Relaxed structures: Fe3PtNi2

Films of Fe3PtNi2 with (100) faces were cut to different thicknesses. Each has the bulk's composition, and bare surfaces. Indices refer to the conventional cell of the ordered crystal (Cmmm). On the tetragonal axes of the simpler crystal in which Ni and Pt aren't told apart, (100) is of the type {110}. The in-plane lattice was held at the bulk's, and all atoms relaxed.

The (100) surface of Fe3PtNi2 (Cmmm), 3.7 Å film, spin-polarized, relaxed in PBE (VASP):
12
Lattice="3.6867 0 0 0 10.8641 0 0 0 14.832" pbc="T T F"
Pt 1.843 0 6.333
Fe 0 1.951 6.496
Fe 0 8.913 6.496
Ni 1.843 3.668 6.684
Fe 0 5.432 6.701
Ni 1.843 7.196 6.684
Fe 0 0 8.131
Ni 1.843 1.764 8.148
Ni 1.843 9.1 8.148
Fe 0 3.481 8.336
Fe 0 7.383 8.336
Pt 1.843 5.432 8.499

The (100) surface of Fe3PtNi2 (Cmmm), 5.5 Å film, spin-polarized, relaxed in PBE (VASP):
18
Lattice="3.6867 0 0 0 10.8641 0 0 0 16.664" pbc="T T F"
Pt 1.843 0 6.459
Fe 0 5.432 6.505
Fe 0 1.887 6.569
Ni 1.843 3.56 6.597
Ni 1.843 7.304 6.597
Fe 0 8.977 6.569
Fe 0 0 8.332
Ni 1.843 1.806 8.332
Fe 0 3.57 8.332
Pt 1.843 5.432 8.332
Fe 0 7.294 8.332
Ni 1.843 9.058 8.332
Fe 0 1.887 10.095
Ni 1.843 3.56 10.067
Ni 1.843 7.304 10.067
Fe 0 8.977 10.095
Pt 1.843 0 10.205
Fe 0 5.432 10.159

The (100) surface of Fe3PtNi2 (Cmmm), 7.3 Å film, spin-polarized, relaxed in PBE (VASP):
24
Lattice="3.6867 0 0 0 10.8641 0 0 0 18.496" pbc="T T F"
Pt 1.843 0 6.485
Fe 0 5.432 6.505
Fe 0 1.898 6.575
Ni 1.843 3.569 6.602
Ni 1.843 7.295 6.602
Fe 0 8.966 6.575
Fe 0 0 8.297
Ni 1.843 1.84 8.34
Fe 0 3.577 8.338
Pt 1.843 5.432 8.32
Fe 0 7.288 8.338
Ni 1.843 9.024 8.34
Pt 1.843 0 10.176
Fe 0 1.856 10.158
Ni 1.843 3.592 10.156
Fe 0 5.432 10.199
Ni 1.843 7.272 10.156
Fe 0 9.009 10.158
Ni 1.843 1.863 11.894
Fe 0 3.534 11.921
Fe 0 7.33 11.921
Ni 1.843 9.001 11.894
Fe 0 0 11.991
Pt 1.843 5.432 12.011
